RbIn2CoF10 (Pmma)

The starting structure is that of RbIn3F10 (Pmma), with the In on one of its sites replaced by Co.

VASP relaxed the atoms and the lattice in PBE+U, with PBE PAW potentials (F, Co, Rb_sv, In_d), a 520 eV cutoff, Gaussian smearing of 0.05 eV, U = 3.32 eV on Co d and 3×3×4 k-points along the computed cell's own vectors. r2SCAN was run once at that geometry, with no U, from the same starting spins. The spins are collinear and spin–orbit coupling is left out, so no moment has an orbital part. An atom's moment is the part within a sphere round it, so the atoms' moments needn't add up to the cell's. In a test, such moments on V to Ni lay typically 0.2 to 0.4 μB from measured ordered moments. In a test, a search of spin orders like the one below ended with antiparallel spins for three in four known antiferromagnets, and with parallel ones for seven in eight ferromagnets.

Computing times, on virtual CPUs of a shared server
Method | k-points | Work | Runs | Total CPU time
PBE+U (VASP) | 3×3×4 | 1 cell of 28 atoms, relaxed | 10 | 14 h
r2SCAN (VASP) | 3×3×4 | 1 cell of 28 atoms, fixed geometry | 1 | 4.4 h
A total includes any relaxation, mostly from another method's geometry, and further runs for band edges, spin states, other properties or references, whose cells and meshes can differ.

The PBE+U formation energy is against the pure elements, each relaxed by the same method but with no U on Co. It includes the fitted corrections of Wang et al. (2021) that the Materials Project uses: −0.462 eV for each F and −1.638 eV for each Co. In a test on known compounds, such values lay typically 0.05 eV per atom from measured enthalpies, and over 0.18 in one case of ten. It doesn't show whether the crystal is stable against other compounds.

The crystal is orthorhombic (Pmma). Its 28-atom cell in extended XYZ format, in Å:
28
Lattice="8.0456 0 0 0 7.7402 0 0 0 6.7089" pbc="T T T"
F 0.324 1.437 1.238
F 3.699 6.303 1.238
F 7.722 1.437 5.471
F 4.347 6.303 5.471
F 3.699 1.437 1.238
F 0.324 6.303 1.238
F 4.347 1.437 5.471
F 7.722 6.303 5.471
F 0 0 3.354
F 4.023 0 3.354
F 6.034 0 0.365
F 2.011 0 6.344
F 7.752 3.87 4.577
F 4.317 3.87 4.577
F 0.294 3.87 2.132
F 3.729 3.87 2.132
F 6.034 5.521 2.803
F 6.034 2.219 2.803
F 2.011 5.521 3.906
F 2.011 2.219 3.906
Co 4.023 0 0
Co 0 0 0
Rb 6.034 3.87 0.153
Rb 2.011 3.87 6.556
In 4.023 2.077 3.354
In 0 5.663 3.354
In 0 2.077 3.354
In 4.023 5.663 3.354

Spin moments in μB, in the same order of atoms:
PBE+U: −0.11 0.11 −0.11 0.11 0.11 −0.11 0.11 −0.11 0.00 0.00 0.00 0.00 −0.01 0.01 −0.01 0.01 0.00 0.00 0.00 0.00 3.25 −3.25 0.00 0.00 0.01 −0.01 −0.01 0.01
r2SCAN: −0.12 0.12 −0.12 0.12 0.12 −0.12 0.12 −0.12 0.00 0.00 0.00 0.00 −0.01 0.01 −0.01 0.01 0.00 0.00 0.00 0.00 3.22 −3.22 0.00 0.00 0.00 0.00 0.00 0.00

Net spin moment of the 28-atom cell: PBE+U gives 0.00 μB, r2SCAN gives 0.00 μB
Formation energy: PBE+U gives −2.697 eV/atom
Volume: PBE+U gives 14.92 Å³ per atom

In PBE+U the state given has antiparallel spins that cancel, and a gap at the computed k-points. Its spins started with sizes of 4 μB on Co. The crystal was first relaxed from a start with parallel spins, and one other pattern of signs was then tried at that geometry. That lay 45 meV per atom of Co below the first state, so it was relaxed in its turn and is the one given. The first had parallel spins, with a net moment of 8.00 μB for this cell. An order that wasn't tried may lie lower. The same was done from low starting moments on Co, which ended 63 meV per atom higher, with no moment on Co. The relaxation kept the symmetry of the atoms and their starting spins. Any distortions of under 0.02 Å were then averaged out.